Relaxed structures: FeCo7Pt8

In FeCo7Pt8, one Co atom in 21 (site 4 of 4) was replaced by Ru or Ir. All runs used one cell of 48 atoms, in which the atoms and the lattice relaxed.

FeCo7Pt8 (C2/m), spin-polarized, relaxed in r2SCAN:
{"group": "C2/m", "cell": {"a": 8.37, "b": 3.806, "c": 13.576, "beta": 96.23}, "sites": [["Co", "2d", 0, 0.5, 0.5], ["Co", "4i", 0.1255, 0, 0.626], ["Co", "4i", 0.1293, 0.5, 0.127], ["Co", "4i", 0.2451, 0.5, 0.7471], ["Fe", "2a", 0, 0, 0], ["Pt", "4i", 0.0594, 0, 0.8117], ["Pt", "4i", 0.0643, 0.5, 0.3134], ["Pt", "4i", 0.1865, 0.5, 0.9368], ["Pt", "4i", 0.1875, 0, 0.4382]]}

Ru substituting for Co (site 4 of 4) in FeCo7Pt8 (C2/m), 1 in 21, spin-polarized, relaxed in r2SCAN:
{"group": "C2/m", "cell": {"a": 8.395, "b": 11.418, "c": 13.643, "beta": 96.1}, "sites": [["Co", "4h", 0, 0.1644, 0.5], ["Co", "4i", 0.1237, 0, 0.6254], ["Co", "4i", 0.1304, 0.5, 0.1272], ["Co", "4i", 0.2481, 0.5, 0.7494], ["Co", "8j", 0.1228, 0.3337, 0.6246], ["Co", "8j", 0.1263, 0.1674, 0.1253], ["Co", "8j", 0.2475, 0.1646, 0.7498], ["Fe", "2a", 0, 0, 0], ["Fe", "4g", 0, 0.3329, 0], ["Pt", "4i", 0.0592, 0, 0.8125], ["Pt", "4i", 0.0639, 0.5, 0.3116], ["Pt", "4i", 0.1857, 0, 0.4367], ["Pt", "4i", 0.1861, 0.5, 0.9375], ["Pt", "8j", 0.062, 0.3335, 0.8122], ["Pt", "8j", 0.0649, 0.1672, 0.3121], ["Pt", "8j", 0.1874, 0.1665, 0.937], ["Pt", "8j", 0.1909, 0.3322, 0.4368], ["Ru", "2d", 0, 0.5, 0.5]]}

Ru substituting for Co (site 4 of 4) in FeCo7Pt8 (C2/m), 1 in 21, spin-polarized, relaxed in PBEsol:
{"group": "C2/m", "cell": {"a": 8.283, "b": 11.308, "c": 13.471, "beta": 96.15}, "sites": [["Co", "4h", 0, 0.1674, 0.5], ["Co", "4i", 0.1242, 0, 0.6258], ["Co", "4i", 0.127, 0.5, 0.1256], ["Co", "4i", 0.2489, 0.5, 0.7493], ["Co", "8j", 0.1245, 0.3342, 0.6252], ["Co", "8j", 0.1268, 0.1666, 0.1264], ["Co", "8j", 0.2485, 0.1669, 0.7501], ["Fe", "2a", 0, 0, 0], ["Fe", "4g", 0, 0.3334, 0], ["Pt", "4i", 0.0612, 0, 0.8122], ["Pt", "4i", 0.0653, 0.5, 0.311], ["Pt", "4i", 0.1842, 0, 0.4379], ["Pt", "4i", 0.1872, 0.5, 0.9369], ["Pt", "8j", 0.0611, 0.3333, 0.8122], ["Pt", "8j", 0.0631, 0.1667, 0.3128], ["Pt", "8j", 0.187, 0.1666, 0.9372], ["Pt", "8j", 0.1902, 0.3324, 0.4368], ["Ru", "2d", 0, 0.5, 0.5]]}

Ir substituting for Co (site 4 of 4) in FeCo7Pt8 (C2/m), 1 in 21, spin-polarized, relaxed in r2SCAN:
{"group": "C2/m", "cell": {"a": 8.403, "b": 11.405, "c": 13.636, "beta": 96.27}, "sites": [["Co", "4h", 0, 0.1657, 0.5], ["Co", "4i", 0.1229, 0, 0.6258], ["Co", "4i", 0.1303, 0.5, 0.127], ["Co", "4i", 0.2476, 0.5, 0.7491], ["Co", "8j", 0.1247, 0.3341, 0.6259], ["Co", "8j", 0.128, 0.1655, 0.1263], ["Co", "8j", 0.2465, 0.1663, 0.7493], ["Fe", "2a", 0, 0, 0], ["Fe", "4g", 0, 0.3329, 0], ["Ir", "2d", 0, 0.5, 0.5], ["Pt", "4i", 0.0602, 0, 0.8122], ["Pt", "4i", 0.0654, 0.5, 0.311], ["Pt", "4i", 0.184, 0, 0.4375], ["Pt", "4i", 0.1852, 0.5, 0.9377], ["Pt", "8j", 0.0601, 0.3332, 0.8125], ["Pt", "8j", 0.0644, 0.1672, 0.3124], ["Pt", "8j", 0.187, 0.1667, 0.9371], ["Pt", "8j", 0.191, 0.3322, 0.4367]]}

Ir substituting for Co (site 4 of 4) in FeCo7Pt8 (C2/m), 1 in 21, spin-polarized, relaxed in PBEsol:
{"group": "C2/m", "cell": {"a": 8.289, "b": 11.311, "c": 13.479, "beta": 96.17}, "sites": [["Co", "4h", 0, 0.1676, 0.5], ["Co", "4i", 0.1238, 0, 0.626], ["Co", "4i", 0.1269, 0.5, 0.1255], ["Co", "4i", 0.2492, 0.5, 0.7495], ["Co", "8j", 0.1251, 0.3337, 0.6256], ["Co", "8j", 0.1268, 0.1666, 0.1262], ["Co", "8j", 0.2484, 0.1672, 0.7502], ["Fe", "2a", 0, 0, 0], ["Fe", "4g", 0, 0.3335, 0], ["Ir", "2d", 0, 0.5, 0.5], ["Pt", "4i", 0.0613, 0, 0.8124], ["Pt", "4i", 0.0659, 0.5, 0.3101], ["Pt", "4i", 0.1826, 0, 0.4379], ["Pt", "4i", 0.1874, 0.5, 0.9369], ["Pt", "8j", 0.0613, 0.3332, 0.8125], ["Pt", "8j", 0.0629, 0.1667, 0.3125], ["Pt", "8j", 0.187, 0.1666, 0.9373], ["Pt", "8j", 0.1911, 0.3321, 0.4363]]}
